Relaxed structures: CuBC4N4

In CuBC4N4, one Cu atom in 4 was replaced by Sc, Zr or Rh. All runs used one cell of 40 atoms, in which the atoms and the lattice relaxed.

CuBC4N4 (P-43m), relaxed in optPBE-vdW (VASP):
{"group": "P-43m", "cell": {"a": 5.436}, "sites": [["B", "1b", 0.5, 0.5, 0.5], ["C", "4e", 0.3312, 0.3312, 0.6688], ["Cu", "1a", 0, 0, 0], ["N", "4e", 0.2077, 0.2077, 0.7923]]}

Sc substituting for Cu in CuBC4N4 (P-43m), 1 in 4, spin-polarized, relaxed in r2SCAN (our DFT code):
{"group": "I-43m", "cell": {"a": 10.898}, "sites": [["B", "8c", 0.2423, 0.2423, 0.2423], ["C", "8c", 0.1744, 0.1744, 0.8256], ["C", "24g", 0.1591, 0.1591, 0.3281], ["Cu", "6b", 0, 0, 0.5], ["N", "8c", 0.1126, 0.1126, 0.8874], ["N", "24g", 0.1006, 0.1006, 0.3942], ["Sc", "2a", 0, 0, 0]]}

Sc substituting for Cu in CuBC4N4 (P-43m), 1 in 4, spin-polarized, relaxed in PBEsol (our DFT code):
{"group": "I-43m", "cell": {"a": 10.865}, "sites": [["B", "8c", 0.2422, 0.2422, 0.2422], ["C", "8c", 0.1743, 0.1743, 0.8257], ["C", "24g", 0.159, 0.159, 0.3283], ["Cu", "6b", 0, 0, 0.5], ["N", "8c", 0.112, 0.112, 0.888], ["N", "24g", 0.1, 0.1, 0.395], ["Sc", "2a", 0, 0, 0]]}

Sc substituting for Cu in CuBC4N4 (P-43m), 1 in 4, spin-polarized, relaxed in optPBE-vdW (VASP):
{"group": "I-43m", "cell": {"a": 10.988}, "sites": [["B", "8c", 0.2432, 0.2432, 0.2432], ["C", "8c", 0.1739, 0.1739, 0.8261], ["C", "24g", 0.1602, 0.1602, 0.3284], ["Cu", "6b", 0, 0, 0.5], ["N", "8c", 0.112, 0.112, 0.888], ["N", "24g", 0.1015, 0.1015, 0.3942], ["Sc", "2a", 0, 0, 0]]}

Sc substituting for Cu in CuBC4N4 (P-43m), 1 in 4, spin-polarized, relaxed in r2SCAN+rVV10 (our DFT code):
{"group": "I-43m", "cell": {"a": 10.867}, "sites": [["B", "8c", 0.2422, 0.2422, 0.2422], ["C", "8c", 0.1744, 0.1744, 0.8256], ["C", "24g", 0.1589, 0.1589, 0.3281], ["Cu", "6b", 0, 0, 0.5], ["N", "8c", 0.1125, 0.1125, 0.8875], ["N", "24g", 0.1004, 0.1004, 0.3946], ["Sc", "2a", 0, 0, 0]]}

Sc substituting for Cu in CuBC4N4 (P-43m), 1 in 4, spin-polarized, relaxed in HSE06 (our DFT code):
{"group": "I-43m", "cell": {"a": 10.985}, "sites": [["B", "8c", 0.2437, 0.2437, 0.2437], ["C", "8c", 0.1736, 0.1736, 0.8264], ["C", "24g", 0.1609, 0.1609, 0.3284], ["Cu", "6b", 0, 0, 0.5], ["N", "8c", 0.1126, 0.1126, 0.8874], ["N", "24g", 0.1025, 0.1025, 0.3925], ["Sc", "2a", 0, 0, 0]]}

Zr substituting for Cu in CuBC4N4 (P-43m), 1 in 4, spin-polarized, relaxed in r2SCAN (our DFT code):
{"group": "I-43m", "cell": {"a": 10.897}, "sites": [["B", "8c", 0.2426, 0.2426, 0.2426], ["C", "8c", 0.1743, 0.1743, 0.8257], ["C", "24g", 0.1591, 0.1591, 0.3281], ["Cu", "6b", 0, 0, 0.5], ["N", "8c", 0.1122, 0.1122, 0.8878], ["N", "24g", 0.1006, 0.1006, 0.3942], ["Zr", "2a", 0, 0, 0]]}

Zr substituting for Cu in CuBC4N4 (P-43m), 1 in 4, spin-polarized, relaxed in PBEsol (our DFT code):
{"group": "I-43m", "cell": {"a": 10.863}, "sites": [["B", "8c", 0.2426, 0.2426, 0.2426], ["C", "8c", 0.1742, 0.1742, 0.8258], ["C", "24g", 0.159, 0.159, 0.3283], ["Cu", "6b", 0, 0, 0.5], ["N", "8c", 0.1115, 0.1115, 0.8885], ["N", "24g", 0.1, 0.1, 0.395], ["Zr", "2a", 0, 0, 0]]}

Zr substituting for Cu in CuBC4N4 (P-43m), 1 in 4, spin-polarized, relaxed in optPBE-vdW (VASP):
{"group": "I-43m", "cell": {"a": 10.986}, "sites": [["B", "8c", 0.2435, 0.2435, 0.2435], ["C", "8c", 0.1738, 0.1738, 0.8262], ["C", "24g", 0.1603, 0.1603, 0.3284], ["Cu", "6b", 0, 0, 0.5], ["N", "8c", 0.1116, 0.1116, 0.8884], ["N", "24g", 0.1015, 0.1015, 0.3942], ["Zr", "2a", 0, 0, 0]]}

Zr substituting for Cu in CuBC4N4 (P-43m), 1 in 4, spin-polarized, relaxed in r2SCAN+rVV10 (our DFT code):
{"group": "I-43m", "cell": {"a": 10.866}, "sites": [["B", "8c", 0.2423, 0.2423, 0.2423], ["C", "8c", 0.1745, 0.1745, 0.8255], ["C", "24g", 0.1588, 0.1588, 0.328], ["Cu", "6b", 0, 0, 0.5], ["N", "8c", 0.1122, 0.1122, 0.8878], ["N", "24g", 0.1003, 0.1003, 0.3945], ["Zr", "2a", 0, 0, 0]]}

Rh substituting for Cu in CuBC4N4 (P-43m), 1 in 4, relaxed in r2SCAN (our DFT code):
{"group": "I-42m", "cell": {"a": 11.258, "c": 9.559}, "sites": [["B", "8i", 0.2475, 0.2475, 0.7589], ["C", "8i", 0.1645, 0.1645, 0.3351], ["C", "8i", 0.1747, 0.1747, 0.8715], ["C", "16j", 0.1596, 0.3268, 0.668], ["Cu", "2b", 0, 0, 0.5], ["Cu", "4c", 0, 0.5, 0], ["N", "8i", 0.1003, 0.1003, 0.3905], ["N", "8i", 0.1186, 0.1186, 0.9482], ["N", "16j", 0.0988, 0.3923, 0.609], ["Rh", "2a", 0, 0, 0]]}

Rh substituting for Cu in CuBC4N4 (P-43m), 1 in 4, relaxed in PBEsol (our DFT code):
{"group": "I-42m", "cell": {"a": 11.203, "c": 9.58}, "sites": [["B", "8i", 0.2476, 0.2476, 0.7584], ["C", "8i", 0.1644, 0.1644, 0.3351], ["C", "8i", 0.1746, 0.1746, 0.8705], ["C", "16j", 0.16, 0.3276, 0.6677], ["Cu", "2b", 0, 0, 0.5], ["Cu", "4c", 0, 0.5, 0], ["N", "8i", 0.0998, 0.0998, 0.3918], ["N", "8i", 0.1175, 0.1175, 0.947], ["N", "16j", 0.0986, 0.3937, 0.608], ["Rh", "2a", 0, 0, 0]]}

Rh substituting for Cu in CuBC4N4 (P-43m), 1 in 4, relaxed in optPBE-vdW (VASP):
{"group": "I-42m", "cell": {"a": 11.376, "c": 9.591}, "sites": [["B", "8i", 0.2468, 0.2468, 0.7601], ["C", "8i", 0.1654, 0.1654, 0.3351], ["C", "8i", 0.1746, 0.1746, 0.8729], ["C", "16j", 0.1591, 0.3252, 0.6692], ["Cu", "2b", 0, 0, 0.5], ["Cu", "4c", 0, 0.5, 0], ["N", "8i", 0.1008, 0.1008, 0.3894], ["N", "8i", 0.1181, 0.1181, 0.9493], ["N", "16j", 0.0986, 0.391, 0.61], ["Rh", "2a", 0, 0, 0]]}

Rh substituting for Cu in CuBC4N4 (P-43m), 1 in 4, relaxed in r2SCAN+rVV10 (our DFT code):
{"group": "I-42m", "cell": {"a": 11.307, "c": 9.335}, "sites": [["B", "8i", 0.2474, 0.2474, 0.7591], ["C", "8i", 0.1647, 0.1647, 0.3355], ["C", "8i", 0.175, 0.175, 0.874], ["C", "16j", 0.1594, 0.3263, 0.6673], ["Cu", "2b", 0, 0, 0.5], ["Cu", "4c", 0, 0.5, 0], ["N", "8i", 0.1, 0.1, 0.3896], ["N", "8i", 0.1182, 0.1182, 0.9505], ["N", "16j", 0.0982, 0.3925, 0.6093], ["Rh", "2a", 0, 0, 0]]}

Rh substituting for Cu in CuBC4N4 (P-43m), 1 in 4, relaxed in HSE06 (our DFT code):
{"group": "I-42m", "cell": {"a": 11.289, "c": 9.788}, "sites": [["B", "8i", 0.2468, 0.2468, 0.7607], ["C", "8i", 0.1657, 0.1657, 0.3362], ["C", "8i", 0.174, 0.174, 0.8705], ["C", "16j", 0.16, 0.3258, 0.6708], ["Cu", "2b", 0, 0, 0.5], ["Cu", "4c", 0, 0.5, 0], ["N", "8i", 0.1023, 0.1023, 0.3909], ["N", "8i", 0.1189, 0.1189, 0.9462], ["N", "16j", 0.1003, 0.3894, 0.6105], ["Rh", "2a", 0, 0, 0]]}
